Relaxed structures: CuCo7

Biaxial strain was applied to CuCo7 in the (001) plane. Positive strain is tensile. The atoms and the rest of the lattice relaxed, so that the only stress is the imposed one.

CuCo7 (P4/mmm), -0.5% biaxial strain in the (001) plane, spin-polarized, relaxed in PBE (VASP):
{"group": "P4/mmm", "cell": {"a": 2.479, "c": 14.276}, "sites": [["Co", "1c", 0.5, 0.5, 0], ["Co", "2g", 0, 0, 0.1233], ["Co", "2g", 0, 0, 0.3684], ["Co", "2h", 0.5, 0.5, 0.2475], ["Cu", "1d", 0.5, 0.5, 0.5]]}

CuCo7 (P4/mmm), -1% biaxial strain in the (001) plane, spin-polarized, relaxed in PBE (VASP):
{"group": "P4/mmm", "cell": {"a": 2.467, "c": 14.364}, "sites": [["Co", "1c", 0.5, 0.5, 0], ["Co", "2g", 0, 0, 0.1233], ["Co", "2g", 0, 0, 0.3684], ["Co", "2h", 0.5, 0.5, 0.2473], ["Cu", "1d", 0.5, 0.5, 0.5]]}

CuCo7 (P4/mmm), -1.5% biaxial strain in the (001) plane, spin-polarized, relaxed in PBE (VASP):
{"group": "P4/mmm", "cell": {"a": 2.454, "c": 14.449}, "sites": [["Co", "1c", 0.5, 0.5, 0], ["Co", "2g", 0, 0, 0.1232], ["Co", "2g", 0, 0, 0.3684], ["Co", "2h", 0.5, 0.5, 0.2471], ["Cu", "1d", 0.5, 0.5, 0.5]]}

CuCo7 (P4/mmm), -1.5% biaxial strain in the (001) plane, other dimensions held, spin-polarized, relaxed in PBE (VASP):
{"group": "P4/mmm", "cell": {"a": 2.454, "c": 14.188}, "sites": [["Co", "1c", 0.5, 0.5, 0], ["Co", "2g", 0, 0, 0.1235], ["Co", "2g", 0, 0, 0.3689], ["Co", "2h", 0.5, 0.5, 0.2477], ["Cu", "1d", 0.5, 0.5, 0.5]]}
